Li6Ta2NbO6 (P-31m)

This crystal was modelled from Li2VO2 (P-3m1) by replacing V by Ta, then replacing 33.3% of the Ta by Nb in an ordered pattern.

We optimised the atoms and lattice with plane-wave PBEsol in VASP, keeping the symmetry.

Computing times, on virtual CPUs of a shared server
Method | k-points | One run
PBEsol (VASP) | 7×7×5 | 3.7 min on 1 CPU
SCAN (VASP) | 7×7×5 | 5.4 min on 2 CPUs
One run is the wall time to compute the 15-atom cell from scratch, at fixed geometry with those k-points, plus any analysis of its bands, orbitals and charges, which differs between methods.

A machine-learned potential finds that this structure, once disturbed, distorts and gains at least 15 meV per atom. The density of states is a broadened average over interpolated bands, and can be 20% or more from the value at the Fermi level itself.

The crystal is trigonal (P-31m). Its primitive cell in extended XYZ format, in Å:
15
Lattice="0 5.078 -0.0025 4.3976 -2.539 0.0012 0 -0.0029 -5.9885" pbc="T T T"
Li 0 3.398 -0.807
Li 2.943 -1.7 -0.805
Li 1.455 0.839 -0.806
Li 0 1.677 -5.184
Li 2.943 1.697 -5.184
Li 1.455 -0.842 -5.183
O 0 3.364 -4.552
O 2.915 -1.685 -4.549
O 1.482 0.854 -4.55
O 0 1.711 -1.439
O 2.915 1.682 -1.439
O 1.482 -0.857 -1.438
Nb 0 -0.001 -2.994
Ta 2.932 -0.001 -2.994
Ta 1.466 2.538 -2.995

Property | PBEsol
Formation energy (eV/atom) | −1.747
Volume per atom (Å³) | 8.92
Density of states within 0.4 eV of E_F (states/eV per atom) | 0.17

It has no band gap in PBEsol, and the states at the Fermi level are mainly Ta d and Nb d. The machine-learned potential SevenNet-0 has no result, as it relaxes the crystal to another structure.